Computed properties of Fe5Pt3Ni4 (Pm)

The starting structure is that of Fe3Pt (Pm-3m), with 4/9 of the Fe replaced by Ni in one ordered arrangement.

How was it computed?
Structure relaxed by PBEsol in a DFT program. Also run on that structure: r2SCAN. Relaxed separately: the machine-learned potential MACE-MPA-0.

Computing times, on virtual CPUs of a shared Intel Xeon (Granite Rapids) server
Method | k-points | One run
PBEsol | 7×9×4 | 2.3 min on 12 CPUs
r2SCAN | 7×9×4 | 5.1 min on 4 CPUs
MACE-MPA-0 | n/a | under 1 s on 1 CPU
One run is the wall time to compute the 12-atom cell from scratch, at fixed geometry with those k-points, plus any analysis of its bands, orbitals and charges, which differs between methods.

Bulk Fe5Pt3Ni4 was computed with parallel spins. At its relaxed geometry under PBEsol, the lower of two antiparallel starts ends within 15 meV per magnetic atom, so the true order is left open. The k-mesh alone can make changes of about 3% in the density of states, so its trend here is hardly resolved.

Where are the atoms?
Monoclinic, Pm (No. 6), with a = 5.148 Å, b = 3.630 Å, c = 8.144 Å, β = 107.7°
Fe 1a (0.500, 0, 0.998), 1b (0.326, 1/2, 0.169), 1a (0.160, 0, 0.327), 1b (0.005, 1/2, 0.499), 1b (0.515, 1/2, 0.511)
Ni 1b (0.171, 1/2, 0.836), 1b (0.828, 1/2, 0.164), 1a (0.835, 0, 0.665), 1b (0.664, 1/2, 0.835)
Pt 1a (0.997, 0, 0.997), 1a (0.665, 0, 0.333), 1a (0.334, 0, 0.666)

What does the calculation predict?
Formation energy (eV/atom): PBEsol gives −0.116, MACE-MPA-0 gives −0.132
Spin moment per atom (μB): PBEsol gives 1.42, r2SCAN gives 1.59
Volume per atom (Å³): PBEsol gives 12.08, MACE-MPA-0 gives 12.78
Bulk modulus (GPa): MACE-MPA-0 gives 190

It has no band gap in PBEsol, and the states at the Fermi level are mainly Fe d and Ni d.

What is known of its stability?
At 0 K, MACE-MPA-0 finds no imaginary vibration in a supercell of 48 atoms.